Relaxed structures: BiVO4

In BiVO4, a fraction x of the Bi atoms was replaced by Y. Every composition used one cell of 12 atoms with 2 of these sites, and the atoms and the lattice relaxed.

BiVO4 (I41/amd), relaxed in mBEEF (VASP):
{"group": "I4_1/amd", "origin": 2, "cell": {"a": 7.344, "c": 6.424}, "sites": [["Bi", "4b", 0, 0.25, 0.375], ["O", "16h", 0, 0.0695, 0.706], ["V", "4a", 0, 0.25, 0.875]]}

BiVO4 (I41/amd), relaxed in AM05 (SIESTA):
{"group": "I4_1/amd", "origin": 2, "cell": {"a": 7.397, "c": 6.446}, "sites": [["Bi", "4b", 0, 0.25, 0.375], ["O", "16h", 0, 0.0703, 0.7055], ["V", "4a", 0, 0.25, 0.875]]}

YBiV2O8 (I-4m2), relaxed in LDA (ABINIT):
{"group": "I-4m2", "cell": {"a": 7.133, "c": 6.275}, "sites": [["Bi", "2a", 0, 0, 0], ["O", "8i", 0, 0.1865, 0.3307], ["O", "8i", 0, 0.3204, 0.9272], ["V", "2b", 0, 0, 0.5], ["V", "2d", 0, 0.5, 0.75], ["Y", "2c", 0, 0.5, 0.25]]}

YBiV2O8 (I-4m2), relaxed in mBEEF (VASP):
{"group": "I-4m2", "cell": {"a": 7.254, "c": 6.361}, "sites": [["Bi", "2a", 0, 0, 0], ["O", "8i", 0, 0.1846, 0.332], ["O", "8i", 0, 0.3209, 0.9244], ["V", "2b", 0, 0, 0.5], ["V", "2d", 0, 0.5, 0.75], ["Y", "2c", 0, 0.5, 0.25]]}

YBiV2O8 (I-4m2), relaxed in AM05 (SIESTA):
{"group": "I-4m2", "cell": {"a": 7.268, "c": 6.353}, "sites": [["Bi", "2a", 0, 0, 0], ["O", "8i", 0, 0.1859, 0.3322], ["O", "8i", 0, 0.3224, 0.9275], ["V", "2b", 0, 0, 0.5], ["V", "2d", 0, 0.5, 0.75], ["Y", "2c", 0, 0.5, 0.25]]}
